Relaxed structures from a DFT study of As on N's site in Si3N4 (P63/m)

They can include metastable forms and reference structures, such as a clean host or a free molecule. Learned potentials proposed many of the starting structures, and made any amorphous part.

A periodic cell (AsN47Si36, charge +1, atomic moments summing to 0.6 μB), relaxed in r2SCAN:
84
Lattice="3.8028 -6.5866 5.8122 -7.6055 0 5.8122 -3.8028 -6.5866 -5.8122" pbc="T T T"
N -2.756 -8.753 -2.186
N -6.17 -6.4 -2.173
N -2.443 -4.597 -2.111
N -1.201 -10.872 -0.795
Si -3.568 -9.302 -0.764
N -8.833 -6.86 -0.771
N -5.107 -8.534 -0.716
N -1.436 -6.754 -0.728
Si -6.208 -5.446 -0.717
Si -1.587 -5.02 -0.686
N -4.822 -4.408 -0.709
N -1.35 -1.966 -0.73
Si -0.934 -10.084 0.73
N -2.598 -8.939 0.731
N -7.535 -8.819 0.728
N -0.027 -8.671 0.735
Si -5.969 -8.109 0.727
Si -8.891 -7.765 0.723
Si -1.368 -7.596 0.741
N -6.174 -6.391 0.732
Si -4.01 -3.914 0.738
N -3.783 -2.204 0.712
Si -2.193 -1.526 0.723
N -2.416 -4.591 0.759
Si -2.492 -12.055 2.203
N -3.854 -11.007 2.169
Si -3.581 -9.313 2.217
N -5.119 -8.539 2.174
N -8.842 -6.843 2.215
N -1.453 -6.751 2.208
Si -6.211 -5.445 2.183
Si 1.393 -5.428 2.173
Si -1.581 -5.019 2.204
N -7.593 -4.391 2.196
N -4.821 -4.414 2.183
N 0.02 -4.379 2.188
Si -7.382 -2.676 2.183
Si 0.253 -2.662 2.162
N -1.335 -1.965 2.168
N -1.209 -10.867 2.254
Si -9.147 -5.117 2.319
N -6.262 -11.254 3.558
Si -7.82 -10.498 3.619
N -2.787 -8.765 3.646
N -0.003 -8.771 3.618
Si -5.98 -8.109 3.636
Si 1.599 -8.124 3.63
Si -1.389 -7.741 3.639
N -6.175 -6.389 3.642
N 1.415 -6.398 3.616
N -2.426 -4.613 3.643
Si -4.008 -3.928 3.63
N -6.563 -2.171 3.625
N -3.748 -2.231 3.605
Si -2.167 -1.535 3.63
Si -5.125 -1.203 3.6
Si -0.229 -10.478 3.651
N -7.564 -8.799 3.669
Si -8.941 -7.761 3.656
Si -5.343 -11.73 4.942
N -3.793 -10.986 5.069
Si -3.585 -9.272 5.1
N -5.181 -8.595 5.099
N -1.399 -6.805 5.083
Si 1.312 -5.466 5.057
Si -6.214 -5.429 5.085
Si -1.621 -5.092 5.079
N -7.591 -4.38 5.098
N -4.824 -4.404 5.078
N -0.04 -4.41 5.085
Si -7.36 -2.661 5.086
As -6.878 -11.927 6.541
N -2.774 -8.774 6.541
Si -5.999 -8.104 6.541
Si -1.365 -7.765 6.525
N -6.188 -6.382 6.537
N 1.402 -6.378 6.534
N -2.455 -4.667 6.512
Si -4.011 -3.928 6.528
N -6.527 -2.166 6.53
Si -1.628 -5.116 7.941
N -5.185 -8.594 7.986
N -1.373 -6.824 7.972
N -4.824 -4.402 7.979

A periodic cell (AsN47Si36, charge +3, atomic moments summing to 0.6 μB), relaxed in r2SCAN:
84
Lattice="3.8028 -6.5866 5.8122 -7.6055 0 5.8122 -3.8028 -6.5866 -5.8122" pbc="T T T"
N -2.743 -8.791 -2.183
N -6.178 -6.399 -2.167
N -2.443 -4.591 -2.169
Si -3.582 -9.294 -0.771
N -1.462 -6.734 -0.753
N -1.01 -11.008 -0.653
N -5.107 -8.533 -0.711
N -8.927 -6.844 -0.733
Si -6.192 -5.45 -0.714
Si -1.591 -5.001 -0.711
N -4.817 -4.41 -0.733
N -1.362 -1.98 -0.73
Si -1.053 -9.974 0.745
N -2.583 -8.937 0.73
N -7.534 -8.823 0.74
N -0.038 -8.661 0.722
Si -5.968 -8.108 0.73
Si -8.897 -7.818 0.718
Si -1.35 -7.536 0.732
N -6.186 -6.393 0.73
N -2.417 -4.575 0.739
Si -4.018 -3.912 0.732
N -3.802 -2.205 0.717
Si -2.207 -1.565 0.727
N -1.068 -10.977 2.145
Si -2.486 -12.085 2.198
N -3.81 -10.995 2.185
Si -3.593 -9.295 2.232
N -5.122 -8.534 2.178
N -8.972 -6.819 2.159
N -1.468 -6.734 2.209
Si -6.199 -5.445 2.178
Si 1.397 -5.433 2.178
Si -1.589 -5.002 2.198
N -7.598 -4.389 2.158
N -4.817 -4.414 2.186
N 0.021 -4.391 2.184
Si -7.39 -2.661 2.173
Si 0.245 -2.686 2.162
N -1.335 -1.968 2.176
Si -9.133 -5.092 2.288
N -6.228 -11.221 3.598
Si -7.79 -10.487 3.625
Si -0.217 -10.471 3.638
N -2.766 -8.783 3.644
N -0.012 -8.769 3.598
Si -5.989 -8.097 3.636
Si 1.597 -8.13 3.627
Si -8.976 -7.747 3.647
Si -1.388 -7.724 3.64
N -6.204 -6.384 3.634
N 1.434 -6.4 3.624
N -2.409 -4.577 3.649
Si -4.007 -3.92 3.641
N -6.581 -2.171 3.621
N -3.768 -2.208 3.636
Si -2.175 -1.54 3.635
Si -5.157 -1.2 3.594
N -7.59 -8.776 3.656
Si -5.308 -11.712 4.955
N -3.787 -10.981 5.099
Si -3.584 -9.254 5.101
N -5.192 -8.6 5.093
N -1.391 -6.79 5.084
Si 1.322 -5.507 5.076
Si -6.215 -5.428 5.085
Si -1.598 -5.076 5.08
N -7.594 -4.385 5.075
N -4.815 -4.416 5.09
N 0.012 -4.406 5.091
Si -7.374 -2.676 5.077
As -7.134 -12.264 6.476
N -2.781 -8.755 6.54
Si -5.999 -8.096 6.537
Si -1.369 -7.749 6.528
N -6.199 -6.38 6.538
N 1.396 -6.412 6.543
N -2.416 -4.635 6.529
Si -3.996 -3.945 6.54
N -6.538 -2.188 6.526
N -5.202 -8.609 7.977
N -1.375 -6.806 7.985
Si -1.598 -5.099 7.956
N -4.806 -4.416 8.008

A periodic cell (AsN47Si36, charge -1, atomic moments summing to 0.4 μB), relaxed in r2SCAN:
84
Lattice="3.8028 -6.5866 5.8122 -7.6055 0 5.8122 -3.8028 -6.5866 -5.8122" pbc="T T T"
N -2.788 -8.684 -2.185
N -6.18 -6.36 -2.207
N -2.415 -4.591 -2.079
N -1.201 -10.797 -0.968
N -8.817 -6.841 -0.798
Si -3.589 -9.245 -0.745
N -5.161 -8.517 -0.736
N -1.401 -6.749 -0.715
Si -6.201 -5.423 -0.742
Si -1.566 -5.027 -0.664
N -4.802 -4.406 -0.651
N -1.351 -1.959 -0.726
Si -0.83 -10.316 0.729
N -7.564 -8.79 0.705
N -2.785 -8.733 0.731
N -0.104 -8.721 0.743
Si -5.993 -8.087 0.719
Si -8.915 -7.713 0.722
Si -1.42 -7.643 0.748
N -6.185 -6.365 0.726
N -3.791 -2.203 0.729
Si -2.2 -1.512 0.723
N -2.4 -4.589 0.78
Si -3.998 -3.914 0.77
Si -2.422 -11.943 2.141
N -3.851 -10.962 2.155
Si -3.597 -9.26 2.194
N -5.164 -8.526 2.177
N -8.811 -6.824 2.238
N -1.423 -6.745 2.212
Si -6.221 -5.431 2.185
Si 1.407 -5.417 2.185
Si -1.557 -5.022 2.216
N -7.596 -4.372 2.208
N -4.819 -4.415 2.198
N 0.035 -4.356 2.193
Si -7.41 -2.655 2.181
Si 0.247 -2.632 2.173
N -1.352 -1.963 2.166
Si -9.158 -5.11 2.319
N -1.199 -10.786 2.431
N -6.24 -11.244 3.53
Si -7.798 -10.482 3.55
N -7.561 -8.783 3.63
Si -5.997 -8.094 3.635
Si 1.597 -8.068 3.648
Si -1.386 -7.726 3.644
N -6.169 -6.371 3.648
N 1.423 -6.353 3.641
N -2.423 -4.611 3.641
Si -3.999 -3.919 3.627
N -3.76 -2.222 3.582
N -6.577 -2.149 3.622
Si -2.188 -1.489 3.613
Si -5.127 -1.185 3.592
Si -0.196 -10.45 3.725
N -2.824 -8.699 3.652
N 0.012 -8.736 3.687
Si -8.933 -7.751 3.664
Si -5.348 -11.714 4.94
N -3.79 -10.964 5.059
Si -3.612 -9.247 5.094
N -5.215 -8.585 5.109
N -1.408 -6.787 5.091
Si -6.21 -5.427 5.099
Si 1.371 -5.357 5.112
Si -1.597 -5.068 5.077
N -7.576 -4.364 5.115
N -4.819 -4.398 5.064
N -0.045 -4.362 5.079
Si -7.363 -2.642 5.091
As -6.85 -11.86 6.531
N -2.793 -8.754 6.541
Si -6.087 -8.136 6.548
Si -1.369 -7.753 6.524
N -6.203 -6.389 6.545
N 1.398 -6.387 6.531
N -2.448 -4.638 6.497
Si -4.003 -3.902 6.497
N -6.535 -2.14 6.534
Si -1.601 -5.089 7.922
N -4.81 -4.393 7.916
N -5.211 -8.57 7.992
N -1.387 -6.808 7.962

A periodic cell (AsN47Si36, charge -1, atomic moments summing to 0.4 μB), relaxed in r2SCAN:
84
Lattice="3.8028 -6.5866 5.8122 -7.6055 0 5.8122 -3.8028 -6.5866 -5.8122" pbc="T T T"
N -2.776 -8.704 -2.19
N -6.168 -6.378 -2.185
N -2.483 -4.674 -2.097
N -1.242 -10.765 -0.794
N -8.73 -6.9 -0.803
Si -3.568 -9.252 -0.739
N -5.152 -8.539 -0.734
N -1.38 -6.785 -0.71
Si -6.225 -5.438 -0.716
Si -1.594 -5.067 -0.699
N -4.846 -4.384 -0.7
N -1.349 -1.959 -0.72
N -7.537 -8.826 0.731
N -2.793 -8.738 0.736
N -0.004 -8.722 0.744
Si -5.976 -8.106 0.728
Si -8.873 -7.747 0.738
Si -1.396 -7.706 0.737
N -6.171 -6.384 0.734
Si -4.011 -3.915 0.738
N -3.78 -2.196 0.715
Si -2.194 -1.493 0.72
Si -0.402 -10.383 0.769
N -2.424 -4.618 0.758
Si -2.466 -11.99 2.2
N -3.858 -10.979 2.174
Si -3.588 -9.268 2.191
N -5.159 -8.546 2.191
N -8.792 -6.81 2.223
N -1.405 -6.782 2.196
Si -6.252 -5.436 2.191
Si 1.387 -5.417 2.183
Si -1.577 -5.059 2.194
Si -9.276 -5.039 2.183
N -7.616 -4.381 2.202
N -4.83 -4.421 2.18
N 0.01 -4.369 2.193
Si -7.391 -2.677 2.19
Si 0.252 -2.647 2.17
N -1.337 -1.943 2.158
N -1.211 -10.809 2.271
N -6.266 -11.255 3.566
Si -7.84 -10.491 3.639
N 0.02 -8.763 3.649
Si -5.998 -8.107 3.645
Si 1.61 -8.083 3.648
Si -8.927 -7.737 3.643
Si -1.379 -7.749 3.637
N 1.405 -6.358 3.643
N -2.434 -4.654 3.633
Si -4.005 -3.947 3.62
N -3.739 -2.255 3.566
N -6.552 -2.182 3.633
Si -2.176 -1.519 3.619
Si -5.107 -1.223 3.591
Si -0.222 -10.478 3.65
N -7.567 -8.799 3.659
N -2.801 -8.745 3.652
N -6.167 -6.383 3.651
Si -5.373 -11.795 4.965
N -3.829 -10.993 5.081
Si -3.602 -9.276 5.098
N -5.183 -8.572 5.11
N -1.4 -6.804 5.084
Si -6.226 -5.425 5.09
Si 1.332 -5.385 5.074
Si -1.613 -5.088 5.079
N -7.604 -4.378 5.103
N -4.822 -4.407 5.077
N -0.056 -4.373 5.089
Si -7.359 -2.659 5.094
As -6.995 -12.328 6.377
N -2.777 -8.776 6.54
Si -1.371 -7.762 6.524
N -6.189 -6.369 6.546
N 1.391 -6.342 6.539
N -2.461 -4.678 6.514
Si -4.012 -3.927 6.532
N -6.502 -2.192 6.537
Si -6.004 -8.099 6.564
N -5.138 -8.486 8.015
N -1.379 -6.823 7.972
Si -1.623 -5.103 7.952
N -4.827 -4.397 7.981

A periodic cell (AsN47Si36, charge -2), relaxed in r2SCAN:
84
Lattice="3.8028 -6.5866 5.8122 -7.6055 0 5.8122 -3.8028 -6.5866 -5.8122" pbc="T T T"
N -6.165 -6.346 -2.261
N -2.796 -8.674 -2.194
N -2.409 -4.601 -2.069
N -1.181 -10.742 -1.031
Si -3.596 -9.249 -0.753
N -8.827 -6.846 -0.805
Si -6.201 -5.436 -0.789
N -5.162 -8.506 -0.748
N -1.395 -6.763 -0.716
Si -1.559 -5.042 -0.661
N -1.354 -2.003 -0.723
N -4.796 -4.436 -0.64
Si -0.947 -10.375 0.728
N -7.565 -8.791 0.692
N -0.121 -8.758 0.742
N -2.788 -8.737 0.727
Si -5.994 -8.083 0.707
Si -8.92 -7.714 0.718
Si -1.409 -7.665 0.748
N -6.2 -6.366 0.71
N -3.818 -2.265 0.741
Si -2.228 -1.586 0.722
N -2.396 -4.614 0.785
Si -4.007 -3.964 0.781
Si -2.363 -11.878 1.984
N -3.853 -10.961 2.155
Si -3.598 -9.269 2.193
N -5.158 -8.513 2.169
N -8.817 -6.824 2.233
N -1.416 -6.759 2.213
Si -6.238 -5.442 2.179
Si 1.428 -5.431 2.221
Si -1.543 -5.036 2.221
N -7.607 -4.379 2.208
N -4.822 -4.449 2.21
N 0.047 -4.372 2.192
Si -7.424 -2.659 2.182
Si 0.245 -2.648 2.171
N -1.361 -2.011 2.164
Si -9.178 -5.113 2.312
N -1.183 -10.731 2.492
N -6.233 -11.247 3.518
Si -7.781 -10.471 3.514
N -7.549 -8.771 3.591
Si -5.991 -8.092 3.63
N -2.421 -4.628 3.64
Si -3.993 -3.93 3.625
N -6.579 -2.163 3.622
N -3.759 -2.23 3.579
Si -2.188 -1.466 3.593
Si -5.128 -1.193 3.587
N -2.833 -8.693 3.655
N 0.027 -8.719 3.723
Si 1.606 -8.035 3.669
Si -8.931 -7.758 3.658
Si -1.383 -7.733 3.65
N -6.174 -6.374 3.651
N 1.465 -6.33 3.687
Si -0.179 -10.434 3.758
Si -5.358 -11.716 4.937
N -3.794 -10.972 5.052
Si -3.619 -9.255 5.093
N -5.224 -8.592 5.11
N -1.423 -6.797 5.097
Si -6.204 -5.444 5.112
Si -1.58 -5.076 5.076
N -7.568 -4.381 5.122
N -4.816 -4.41 5.059
N -0.045 -4.359 5.069
Si -7.364 -2.659 5.092
Si 1.434 -5.29 5.263
As -6.878 -11.849 6.529
N -2.801 -8.765 6.542
Si -1.364 -7.772 6.524
N 1.313 -6.51 6.525
N -2.44 -4.641 6.492
Si -3.993 -3.907 6.483
N -6.534 -2.151 6.532
Si -6.114 -8.161 6.557
N -6.201 -6.405 6.56
Si -1.584 -5.097 7.915
N -4.801 -4.396 7.89
N -5.221 -8.575 8.002
N -1.403 -6.822 7.959

A periodic cell (AsN47Si36, charge -3, atomic moments summing to 0.5 μB), relaxed in r2SCAN:
84
Lattice="3.8028 -6.5866 5.8122 -7.6055 0 5.8122 -3.8028 -6.5866 -5.8122" pbc="T T T"
As -3.5 -6.215 -5.125
N -2.773 -8.704 -2.201
N -6.138 -6.373 -2.206
N -2.448 -4.646 -2.244
N -1.196 -10.793 -0.757
N -8.702 -6.839 -0.78
Si -1.598 -5.066 -0.799
Si -3.571 -9.231 -0.741
N -5.164 -8.535 -0.737
N -1.389 -6.789 -0.731
Si -6.22 -5.414 -0.739
N -4.799 -4.389 -0.726
N -1.362 -2 -0.73
N -7.564 -8.8 0.726
N -0.003 -8.751 0.738
N -2.81 -8.708 0.727
Si -6.001 -8.09 0.725
Si -8.945 -7.696 0.727
Si -1.375 -7.732 0.722
N -6.14 -6.365 0.721
N -2.407 -4.626 0.707
Si -3.989 -3.901 0.717
N -3.764 -2.181 0.719
Si -2.163 -1.455 0.721
Si -0.17 -10.549 0.762
Si -9.288 -5.091 1.906
Si -2.461 -11.961 2.19
N -3.859 -10.952 2.194
N -1.202 -10.786 2.239
Si -3.581 -9.251 2.189
N -5.164 -8.539 2.182
N -8.725 -6.812 2.224
N -1.401 -6.782 2.181
Si -6.25 -5.417 2.18
Si 1.408 -5.427 2.191
Si -1.577 -5.062 2.168
N -7.588 -4.363 2.217
N -4.803 -4.414 2.169
N 0.016 -4.393 2.198
Si -7.373 -2.677 2.192
Si 0.251 -2.675 2.167
N -1.359 -2.003 2.167
Si -5.429 -11.663 2.251
Si -0.207 -10.484 3.606
N 0.017 -8.755 3.648
N -2.798 -8.706 3.644
Si -5.987 -8.102 3.643
Si 1.61 -8.095 3.643
Si -8.911 -7.736 3.623
Si -1.374 -7.731 3.634
N -6.14 -6.375 3.643
N -2.425 -4.644 3.631
Si -3.999 -3.93 3.619
N -6.551 -2.156 3.648
N -3.755 -2.233 3.58
Si -2.185 -1.514 3.615
Si -5.111 -1.167 3.636
N -6.251 -11.26 3.714
Si -7.808 -10.506 3.686
N -7.555 -8.802 3.665
N 1.416 -6.362 3.657
N -3.771 -10.963 5.042
Si -3.577 -9.273 5.097
N -5.147 -8.529 5.102
N -1.407 -6.783 5.087
Si -6.209 -5.432 5.088
Si 1.342 -5.37 5.093
Si -1.61 -5.065 5.107
N -7.598 -4.401 5.075
N -4.8 -4.415 5.083
N -0.049 -4.35 5.078
Si -7.358 -2.688 5.089
Si -5.442 -11.725 5.328
N -2.758 -8.744 6.546
Si -1.346 -7.732 6.544
N -6.178 -6.375 6.548
N 1.222 -6.334 6.543
N -6.467 -2.323 6.535
Si -6.014 -8.126 6.551
N -2.445 -4.65 6.567
Si -4.009 -3.901 6.553
N -5.138 -8.498 8.008
N -1.393 -6.799 8.001
N -4.802 -4.411 8.01

A periodic cell (AsN95Si72), relaxed in r2SCAN:
168
Lattice="0 13.1731 0 11.4083 6.5866 0 -3.8028 6.5866 -11.6244" pbc="T T T"
As -2.99 7.829 -10.898
N 1.014 10.982 -10.898
N 3.818 10.983 -10.9
Si -2.226 11.666 -10.895
Si 5.409 11.678 -10.899
Si 2.423 12 -10.903
N -2.383 13.391 -10.897
N 5.199 13.407 -10.898
N 1.338 15.092 -10.905
Si -0.216 15.834 -10.902
Si 7.027 16.078 -10.896
N 0.043 17.53 -10.897
N -2.739 17.603 -10.898
N 4.836 17.564 -10.894
N 7.551 17.685 -10.892
Si 1.614 18.232 -10.895
Si -1.304 18.598 -10.897
Si 6.165 18.7 -10.888
N 1.444 19.96 -10.895
N 5.194 21.758 -10.888
Si 3.604 22.442 -10.892
N -1.397 11.175 -9.451
N 6.252 11.223 -9.45
N 2.391 12.946 -9.455
Si 2.174 14.662 -9.46
N 3.74 15.363 -9.453
N 0.024 8.774 -9.418
N 2.8 8.76 -9.441
Si 0.203 10.491 -9.445
Si -2.42 14.336 -9.443
Si 5.119 14.339 -9.424
N -1.02 15.35 -9.443
N 6.376 15.523 -9.357
Si 4.011 17.068 -9.428
N 2.44 17.79 -9.44
N -1.198 19.476 -9.373
N 6.155 19.594 -9.42
Si 1.409 20.898 -9.437
Si 6.02 21.32 -9.428
N 7.617 21.976 -9.443
Si 7.844 23.695 -9.447
Si -1.516 8.017 -9.289
Si 3.597 9.261 -7.985
N 1.012 10.991 -7.994
N 3.81 10.974 -8.001
Si -2.216 11.65 -7.99
Si 5.403 11.652 -7.996
Si 2.422 12.002 -8.003
N -2.395 13.375 -7.998
N 5.214 13.377 -7.989
N 1.363 15.096 -8.004
Si -0.203 15.816 -7.987
Si 7.374 15.858 -7.973
N 4.802 17.606 -7.979
N 7.6 17.573 -7.987
Si 1.613 18.227 -7.98
Si 6.211 18.613 -7.984
N 1.442 19.953 -7.98
N 5.188 21.754 -7.974
N 8.646 24.173 -7.983
Si -1.322 5.378 -7.945
N -2.447 8.525 -7.911
N 0.044 17.512 -7.938
N 2.406 12.95 -6.556
Si 2.219 14.672 -6.566
N 3.806 15.361 -6.55
N -1.38 6.359 -6.508
Si 1.388 7.73 -6.531
Si -1.594 8.081 -6.48
N -0.002 8.766 -6.527
N 2.786 8.756 -6.536
Si 0.207 10.485 -6.54
Si 7.825 10.497 -6.538
N -1.374 11.197 -6.54
N 6.242 11.205 -6.545
Si 5.191 14.325 -6.533
N -1.023 15.332 -6.541
N 6.585 15.351 -6.514
Si 4.017 17.079 -6.529
N 2.436 17.778 -6.522
N 6.197 19.555 -6.53
Si 8.985 20.906 -6.539
Si 6.019 21.28 -6.53
N 7.61 21.952 -6.535
N 0.007 4.375 -5.064
Si 1.595 5.054 -5.077
Si -1.371 5.416 -5.06
N 1.412 6.779 -5.08
N 5.183 8.547 -5.079
Si 3.599 9.249 -5.086
N 1.022 10.986 -5.093
N 3.812 10.962 -5.106
N 8.632 10.989 -5.083
Si 5.401 11.645 -5.092
Si 2.432 11.998 -5.11
N 5.222 13.37 -5.086
N 1.375 15.122 -5.128
Si -0.206 15.833 -5.098
Si 7.398 15.842 -5.068
N 4.826 17.574 -5.078
N 7.612 17.557 -5.082
Si 9.201 18.235 -5.084
Si 6.228 18.595 -5.083
N 9.011 19.957 -5.088
N 8.979 15.132 -5.046
N -1.02 2.171 -3.652
N 2.423 12.942 -3.663
Si 2.21 14.665 -3.692
N 2.43 4.608 -3.623
N 6.203 6.368 -3.633
Si 1.382 7.731 -3.631
Si 6.02 8.091 -3.631
N 2.784 8.745 -3.641
N 0.006 8.777 -3.625
N 7.608 8.777 -3.627
Si 0.218 10.495 -3.634
Si 7.819 10.495 -3.636
N 6.239 11.193 -3.644
N 10.005 12.965 -3.616
Si 5.191 14.319 -3.633
Si 9.823 14.69 -3.607
N 3.801 15.352 -3.645
N 6.585 15.35 -3.619
Si 4.012 17.072 -3.63
N 10.043 17.792 -3.631
Si 8.99 20.912 -3.639
N 1.356 15.108 -2.262
Si -0.23 2.683 -2.194
N -0.004 4.397 -2.169
Si 1.588 5.061 -2.175
Si 6.224 5.419 -2.182
N 1.411 6.787 -2.172
N 5.167 8.51 -2.186
Si 3.601 9.229 -2.193
N 3.846 10.926 -2.232
N 1.039 10.999 -2.19
N 8.605 11.018 -2.183
Si 5.415 11.642 -2.187
Si 2.48 11.964 -2.224
Si 10.016 12.023 -2.167
N 5.245 13.368 -2.185
N 8.989 15.169 -2.171
Si 7.398 15.851 -2.173
N 4.815 17.579 -2.177
N 7.612 17.564 -2.176
Si 9.205 18.24 -2.178
N 9.012 19.964 -2.183
Si 2.287 14.603 -0.884
N 10.178 8.936 -0.811
N 2.605 12.889 -0.797
N 3.827 15.361 -0.753
Si 4.006 3.904 -0.726
N 2.406 4.587 -0.714
N 6.193 6.36 -0.728
Si 1.383 7.749 -0.728
Si 8.92 7.753 -0.748
Si 5.976 8.077 -0.727
N 0.011 8.802 -0.721
N 2.783 8.763 -0.737
N 7.543 8.777 -0.722
Si 0.239 10.522 -0.724
Si 7.813 10.482 -0.736
N 6.242 11.204 -0.727
N 9.958 13.006 -0.731
Si 5.211 14.312 -0.727
Si 9.823 14.732 -0.721
N 6.602 15.348 -0.718
N 10.055 17.809 -0.724

A periodic cell (AsN95Si72, charge +2), relaxed in r2SCAN:
168
Lattice="0 13.1731 0 11.4083 6.5866 0 -3.8028 6.5866 -11.6244" pbc="T T T"
As -3.192 7.577 -10.937
N 1 10.996 -10.904
N 3.796 10.973 -10.902
Si 5.393 11.626 -10.901
Si -2.214 11.67 -10.901
Si 2.414 12.004 -10.906
N -2.405 13.389 -10.903
N 5.187 13.362 -10.891
N 1.38 15.114 -10.911
Si -0.195 15.818 -10.907
Si 6.536 16.37 -10.869
N 5.005 17.42 -10.899
N 0.066 17.522 -10.9
N -2.733 17.582 -10.911
N 7.553 17.69 -10.892
Si 1.625 18.248 -10.901
Si -1.29 18.554 -10.923
Si 6.243 18.814 -10.896
N 1.412 19.964 -10.9
N 5.18 21.771 -10.896
Si 3.577 22.436 -10.898
N -0.027 8.787 -9.456
Si 0.195 10.506 -9.451
N -1.414 11.171 -9.457
N 6.246 11.204 -9.453
N 2.393 12.952 -9.456
Si 2.183 14.664 -9.455
N -1.009 15.344 -9.453
N 3.774 15.353 -9.453
N 2.481 17.823 -9.458
N -1.316 19.525 -9.459
N 7.616 21.973 -9.452
Si 7.841 23.686 -9.457
N 2.772 8.764 -9.444
Si -2.417 14.34 -9.447
Si 5.118 14.282 -9.422
N 6.464 15.441 -9.431
Si 4.005 17.049 -9.39
N 6.128 19.622 -9.417
Si 1.375 20.914 -9.448
Si 6.007 21.359 -9.428
Si -1.587 8.086 -9.329
Si -1.357 5.41 -7.979
Si 3.58 9.267 -7.987
N 1.004 10.997 -8.005
N 3.801 10.978 -8.004
Si 5.401 11.634 -7.992
Si -2.22 11.661 -7.993
Si 2.416 12.007 -8.002
N -2.396 13.382 -8.003
N 5.226 13.366 -7.984
N 1.372 15.132 -8.009
Si -0.205 15.841 -7.997
Si 7.377 15.878 -7.974
N 0.029 17.556 -8
N 4.828 17.579 -7.981
N 7.587 17.587 -8.017
Si 1.613 18.253 -7.99
Si 6.208 18.632 -7.977
N 1.405 19.97 -7.996
N 5.177 21.771 -7.976
N 8.639 24.178 -8
N -2.463 8.547 -7.929
N 2.398 12.959 -6.559
Si 2.212 14.68 -6.564
N 3.802 15.362 -6.552
N -1.397 6.377 -6.54
Si 1.378 7.743 -6.536
Si -1.597 8.1 -6.495
N -0.009 8.779 -6.545
N 2.78 8.76 -6.537
Si 0.202 10.497 -6.546
Si 7.825 10.499 -6.547
N -1.384 11.201 -6.55
N 6.242 11.202 -6.543
Si 5.186 14.325 -6.53
N -1.019 15.353 -6.548
N 6.573 15.364 -6.534
Si 4.014 17.078 -6.522
N 2.437 17.793 -6.54
N 6.185 19.567 -6.532
Si 8.99 20.917 -6.544
Si 6.015 21.296 -6.533
N 7.611 21.957 -6.546
N 0.006 4.389 -5.079
Si 1.595 5.069 -5.087
Si -1.373 5.429 -5.086
N 1.407 6.79 -5.087
N 5.185 8.559 -5.08
Si 3.598 9.255 -5.087
N 1.02 10.993 -5.102
N 3.813 10.969 -5.098
N 8.639 10.991 -5.096
Si 5.405 11.648 -5.09
Si 2.43 12.003 -5.113
N 5.221 13.373 -5.087
N 1.369 15.132 -5.124
N 8.97 15.141 -5.065
Si -0.21 15.847 -5.095
Si 7.389 15.853 -5.079
N 4.821 17.582 -5.079
N 7.605 17.568 -5.095
Si 9.198 18.24 -5.091
Si 6.222 18.605 -5.084
N 9.025 19.966 -5.092
Si 7.83 10.487 -3.654
N 2.419 12.95 -3.661
Si 2.216 14.671 -3.698
N -1.019 2.186 -3.628
N 2.422 4.612 -3.629
N 6.199 6.375 -3.632
Si 1.384 7.741 -3.637
Si 6.023 8.096 -3.639
N 2.792 8.749 -3.635
N 0.004 8.781 -3.633
N 7.615 8.774 -3.63
Si 0.217 10.498 -3.647
N 6.257 11.206 -3.638
N 9.995 12.974 -3.634
Si 5.188 14.324 -3.638
Si 9.817 14.704 -3.625
N 3.799 15.36 -3.641
N 6.578 15.357 -3.631
Si 4.007 17.079 -3.632
N 10.04 17.787 -3.641
Si 8.998 20.912 -3.642
N 1.359 15.114 -2.259
Si -0.196 2.694 -2.192
Si 1.591 5.072 -2.182
Si 6.218 5.422 -2.186
N 1.405 6.791 -2.178
N 5.194 8.537 -2.182
Si 3.613 9.235 -2.191
N 3.852 10.942 -2.202
N 1.038 11 -2.197
N 8.649 10.975 -2.188
Si 5.426 11.656 -2.191
Si 2.471 11.969 -2.232
Si 10.022 12.038 -2.191
N 5.226 13.376 -2.184
N 8.978 15.182 -2.187
Si 7.383 15.856 -2.184
N 4.807 17.582 -2.175
N 7.605 17.568 -2.18
Si 9.205 18.221 -2.188
N 9.044 19.956 -2.184
N -0.008 4.403 -2.149
Si 2.245 14.611 -0.874
Si 7.815 10.465 -0.78
N 2.56 12.897 -0.776
N 9.935 13.032 -0.753
Si 3.997 3.908 -0.729
N 2.392 4.581 -0.718
N 6.205 6.366 -0.732
Si 8.942 7.682 -0.734
Si 1.386 7.753 -0.736
Si 6.005 8.077 -0.735
N 0.011 8.799 -0.73
N 2.798 8.753 -0.736
N 7.607 8.765 -0.725
N 10.357 8.804 -0.672
Si 0.238 10.512 -0.738
N 6.29 11.232 -0.717
Si 5.185 14.32 -0.731
Si 9.81 14.769 -0.739
N 3.784 15.361 -0.73
N 6.577 15.351 -0.728
N 10.05 17.791 -0.728
